Relaxed structures: Mg2Ga

Films of Mg2Ga with (10-10) faces were cut to different thicknesses. Each has the bulk's composition, and bare surfaces. Indices refer to the conventional cell of the ordered crystal (P-62m). On the hexagonal axes of the simpler crystal in which Mg and Ga aren't told apart, (10-10) is of the type {11-20}. The in-plane lattice was held at the bulk's, and all atoms relaxed.

Mg2Ga (P-62m), relaxed in r2SCAN (VASP):
{"group": "P-62m", "cell": {"a": 5.402, "c": 4.719}, "sites": [["Ga", "2c", "1/3", "2/3", 0], ["Mg", "1a", 0, 0, 0], ["Mg", "3g", 0, 0.6484, 0.5]]}

The (10-10) surface of Mg2Ga (P-62m), 4.7 Å film, relaxed in r2SCAN (VASP):
6
Lattice="5.4018 0 0 0 4.7192 0 0 0 16.2713" pbc="T T F"
Mg 1.651 2.36 6.436
Ga 0.125 0 6.76
Mg 2.747 0 8.136
Mg 4.506 2.36 8.136
Ga 0.125 0 9.511
Mg 1.651 2.36 9.835

The (10-10) surface of Mg2Ga (P-62m), 4.7 Å film, relaxed in PBEsol (VASP):
6
Lattice="5.3865 0 0 0 4.7538 0 0 0 16.2713" pbc="T T F"
Mg 1.664 2.377 6.423
Ga 0.113 0 6.758
Mg 2.731 0 8.136
Mg 4.486 2.377 8.136
Ga 0.113 0 9.513
Mg 1.664 2.377 9.848

The (10-10) surface of Mg2Ga (P-62m), 9.4 Å film, relaxed in r2SCAN (VASP):
12
Lattice="5.4018 0 0 0 4.7192 0 0 0 20.9498" pbc="T T F"
Mg 1.659 2.36 6.616
Ga 0.162 0 7.022
Mg 4.493 2.36 8.024
Mg 2.781 0 8.215
Ga 0.022 0 9.773
Mg 1.687 2.36 9.792
Ga 2.723 0 11.177
Mg 4.388 2.36 11.158
Mg 0.08 0 12.735
Mg 1.792 2.36 12.926
Ga 2.863 0 13.928
Mg 4.359 2.36 14.334

The (10-10) surface of Mg2Ga (P-62m), 9.4 Å film, relaxed in PBEsol (VASP):
12
Lattice="5.3865 0 0 0 4.7538 0 0 0 20.9498" pbc="T T F"
Mg 1.661 2.377 6.595
Ga 0.155 0 7.023
Mg 4.475 2.377 8.026
Mg 2.767 0 8.208
Ga 0.024 0 9.768
Mg 1.691 2.377 9.782
Ga 2.718 0 11.181
Mg 4.384 2.377 11.167
Mg 0.073 0 12.742
Mg 1.782 2.377 12.924
Ga 2.849 0 13.927
Mg 4.354 2.377 14.355

The (10-10) surface of Mg2Ga (P-62m), 14.0 Å film, relaxed in r2SCAN (VASP):
18
Lattice="5.4018 0 0 0 4.7192 0 0 0 25.6283" pbc="T T F"
Mg 1.708 2.36 6.595
Ga 0.215 0 7.026
Mg 4.536 2.36 8.029
Mg 2.829 0 8.221
Ga 0.033 0 9.806
Mg 1.705 2.36 9.768
Mg 4.381 2.36 11.139
Ga 2.623 0 11.307
Mg 5.322 0 12.814
Mg 1.832 2.36 12.814
Ga 2.623 0 14.322
Mg 4.381 2.36 14.49
Ga 0.033 0 15.823
Mg 1.705 2.36 15.86
Mg 2.829 0 17.407
Mg 4.536 2.36 17.6
Ga 0.215 0 18.603
Mg 1.708 2.36 19.034

The (10-10) surface of Mg2Ga (P-62m), 14.0 Å film, relaxed in PBEsol (VASP):
18
Lattice="5.3865 0 0 0 4.7538 0 0 0 25.6283" pbc="T T F"
Mg 1.705 2.377 6.586
Ga 0.194 0 7.033
Mg 4.512 2.377 8.042
Mg 2.807 0 8.212
Ga 0.032 0 9.812
Mg 1.71 2.377 9.765
Mg 4.387 2.377 11.157
Ga 2.628 0 11.311
Mg 5.317 0 12.814
Mg 1.824 2.377 12.814
Ga 2.628 0 14.317
Mg 4.387 2.377 14.471
Ga 0.032 0 15.817
Mg 1.71 2.377 15.863
Mg 2.807 0 17.416
Mg 4.512 2.377 17.587
Ga 0.194 0 18.595
Mg 1.705 2.377 19.042

The (10-10) surface of Mg2Ga (P-62m), 18.7 Å film, relaxed in r2SCAN (VASP):
24
Lattice="5.4018 0 0 0 4.7192 0 0 0 30.3068" pbc="T T F"
Mg 1.694 2.36 6.563
Ga 0.19 0 6.971
Mg 4.536 2.36 8.006
Mg 2.819 0 8.191
Ga 0.053 0 9.764
Mg 1.73 2.36 9.751
Mg 4.408 2.36 11.131
Ga 2.662 0 11.245
Mg 5.363 0 12.792
Mg 1.867 2.36 12.808
Ga 2.654 0 14.323
Mg 4.434 2.36 14.456
Mg 1.733 2.36 15.851
Ga 5.354 0 15.983
Mg 2.662 0 17.515
Mg 4.568 2.36 17.498
Ga 5.363 0 19.062
Mg 1.707 2.36 19.176
Ga 2.754 0 20.543
Mg 4.431 2.36 20.555
Mg 0.118 0 22.116
Mg 1.835 2.36 22.301
Ga 2.891 0 23.335
Mg 4.395 2.36 23.743

The (10-10) surface of Mg2Ga (P-62m), 18.7 Å film, relaxed in PBEsol (VASP):
24
Lattice="5.3865 0 0 0 4.7538 0 0 0 30.3068" pbc="T T F"
Mg 1.696 2.377 6.554
Ga 0.178 0 6.991
Mg 4.515 2.377 8.022
Mg 2.803 0 8.187
Mg 1.734 2.377 9.749
Ga 0.047 0 9.779
Mg 4.409 2.377 11.151
Ga 2.668 0 11.252
Mg 5.348 0 12.802
Mg 1.853 2.377 12.813
Ga 2.641 0 14.336
Mg 4.427 2.377 14.446
Mg 1.734 2.377 15.861
Ga 5.334 0 15.971
Mg 2.655 0 17.505
Mg 4.546 2.377 17.493
Ga 5.361 0 19.055
Mg 1.716 2.377 19.156
Ga 2.74 0 20.528
Mg 4.428 2.377 20.557
Mg 0.109 0 22.119
Mg 1.821 2.377 22.285
Ga 2.871 0 23.316
Mg 4.389 2.377 23.753
